Crystal record: Fe2Co4TlGa (R-3m)

This crystal was built from Mn2Co4TlGa (R-3m; itself made from Co2MnGa by substitution) by replacing Mn by Fe.

How was it computed?
The DFT code relaxed the cell in PBE, with the DFT code's soft PAW datasets, plane waves to 420 eV, Gaussian smearing of 0.1 eV. That geometry also served for r2SCAN. A copy was also relaxed with the machine-learned potential PET-OMat-S.

Computing times, on virtual CPUs of a shared Intel Xeon (Granite Rapids) server
Method | k-points | One run
PBE | 10×10×10 | 2.2 min on 4 CPUs
r2SCAN | 10×10×10 | 2 min on 4 CPUs
PET-OMat-S | n/a | under 1 s on 1 CPU
One run is the wall time to compute the 8-atom cell from scratch, at fixed geometry with those k-points, plus any analysis of its bands, orbitals and charges, which differs between methods.

The density of states is a broadened average over interpolated bands, and can be 20% or more from the value at the Fermi level itself. The orbitals' densities at the program's own Fermi level add up to more than the PBE density of states. Two such values in three are over 10% too low, and some by half. Bulk Fe2Co4TlGa was computed with parallel spins. At its relaxed geometry under PBE, one antiparallel start ends about 55 meV per magnetic atom higher, and no other order was tried.

Where are the atoms?
The crystal is trigonal, R-3m (No. 166, hexagonal axes), with a = 4.140 Å, c = 20.705 Å. Its sites are Fe 6c (0, 0, 0.2535); Co 6c (0, 0, 0.3705), 6c (0, 0, 0.1166); Ga 3a (0, 0, 0); Tl 3b (0, 0, 1/2).

What is known of its stability?
At 0 K, PET-OMat-S finds no imaginary vibration in a supercell of 32 atoms. In PBE it is unstable against its elements.

What does the calculation predict?
Property | PBE | PET-OMat-S | r2SCAN
Formation energy (eV/atom) | 0.082 | 0.076 | n/a
Spin moment per atom (μB) | 1.28 | n/a | 1.40
Volume per atom (Å³) | 12.80 | 12.77 | n/a
Bulk modulus (GPa) | n/a | 158 | n/a
Density of states at E_F (states/eV per atom) | 0.36 | n/a | 0.56

It has no band gap in PBE, and the states at the Fermi level are mainly Co d.